Relaxed structures: WMoO6

A uniaxial stress strained WMoO6 along [010]. Positive strain is tensile. Indices refer to the conventional cell of the ordered crystal (Pm). The atoms and the rest of the lattice relaxed, so that the only stress is the imposed one.

WMoO6 (Pm), -2.4% uniaxial strain along [010], relaxed in rVV10:
{"group": "Pm", "cell": {"a": 3.902, "b": 3.656, "c": 7.417, "beta": 103.05}, "sites": [["Mo", "1b", 0.3403, 0.5, 0.2849], ["O", "1a", 0.098, 0, 0.6789], ["O", "1a", 0.4505, 0, 0.3684], ["O", "1a", 0.7256, 0, 0.9491], ["O", "1b", 0.2746, 0.5, 0.0523], ["O", "1b", 0.5545, 0.5, 0.633], ["O", "1b", 0.9058, 0.5, 0.3207], ["W", "1a", 0.6508, 0, 0.7126]]}

WMoO6 (Pm), -1.2% uniaxial strain along [010], relaxed in rVV10:
{"group": "Pm", "cell": {"a": 3.889, "b": 3.701, "c": 7.35, "beta": 103.27}, "sites": [["Mo", "1b", 0.3425, 0.5, 0.286], ["O", "1a", 0.0972, 0, 0.6767], ["O", "1a", 0.4478, 0, 0.3671], ["O", "1a", 0.7267, 0, 0.9502], ["O", "1b", 0.2733, 0.5, 0.051], ["O", "1b", 0.5579, 0.5, 0.6348], ["O", "1b", 0.9067, 0.5, 0.3228], ["W", "1a", 0.6479, 0, 0.7113]]}

WMoO6 (Pm), +1.2% uniaxial strain along [010], relaxed in rVV10:
{"group": "Pm", "cell": {"a": 3.863, "b": 3.791, "c": 7.234, "beta": 103.66}, "sites": [["Mo", "1b", 0.3487, 0.5, 0.2879], ["O", "1a", 0.0945, 0, 0.6726], ["O", "1a", 0.4431, 0, 0.3639], ["O", "1a", 0.7273, 0, 0.9523], ["O", "1b", 0.2726, 0.5, 0.0487], ["O", "1b", 0.5642, 0.5, 0.6388], ["O", "1b", 0.9097, 0.5, 0.3266], ["W", "1a", 0.6399, 0, 0.709]]}

WMoO6 (Pm), +2.4% uniaxial strain along [010], relaxed in rVV10:
{"group": "Pm", "cell": {"a": 3.851, "b": 3.836, "c": 7.189, "beta": 103.86}, "sites": [["Mo", "1b", 0.352, 0.5, 0.2889], ["O", "1a", 0.0931, 0, 0.6707], ["O", "1a", 0.441, 0, 0.3623], ["O", "1a", 0.7274, 0, 0.953], ["O", "1b", 0.2726, 0.5, 0.048], ["O", "1b", 0.5669, 0.5, 0.6407], ["O", "1b", 0.9114, 0.5, 0.3285], ["W", "1a", 0.6357, 0, 0.7079]]}

WMoO6 (Pm), +2.4% uniaxial strain along [010], other dimensions held, relaxed in rVV10:
{"group": "Pm", "cell": {"a": 3.876, "b": 3.836, "c": 7.29, "beta": 103.44}, "sites": [["Mo", "1b", 0.3504, 0.5, 0.2921], ["O", "1a", 0.0924, 0, 0.6698], ["O", "1a", 0.4418, 0, 0.3649], ["O", "1a", 0.7229, 0, 0.9461], ["O", "1b", 0.2771, 0.5, 0.055], ["O", "1b", 0.5653, 0.5, 0.638], ["O", "1b", 0.9118, 0.5, 0.3293], ["W", "1a", 0.6382, 0, 0.7048]]}
